Relaxed structures: Bi4Te3

In Bi4Te3, every Te atom was replaced by S or Se. Each began in the structure of Bi4Te3, and the atoms and the lattice relaxed within its symmetry.

Bi4S3 (R-3m), relaxed in LAK (VASP) (doubtful: it relaxed to a cell whose proportions differ from the given one's by over 8%):
{"group": "R-3m", "cell": {"a": 4.225, "c": 43.39}, "sites": [["Bi", "6c", 0, 0, 0.1453], ["Bi", "6c", 0, 0, 0.2909], ["S", "3a", 0, 0, 0], ["S", "6c", 0, 0, 0.407]]}

Bi4Se3 (R-3m), relaxed in LAK (VASP):
{"group": "R-3m", "cell": {"a": 4.37, "c": 43.672}, "sites": [["Bi", "6c", 0, 0, 0.1467], ["Bi", "6c", 0, 0, 0.2892], ["Se", "3a", 0, 0, 0], ["Se", "6c", 0, 0, 0.4116]]}

Bi4Se3 (R-3m), held on the lattice of Bi4Te3, relaxed in LAK (VASP):
{"group": "R-3m", "cell": {"a": 4.578, "c": 45.71}, "sites": [["Bi", "6c", 0, 0, 0.1484], ["Bi", "6c", 0, 0, 0.2918], ["Se", "3a", 0, 0, 0], ["Se", "6c", 0, 0, 0.4055]]}
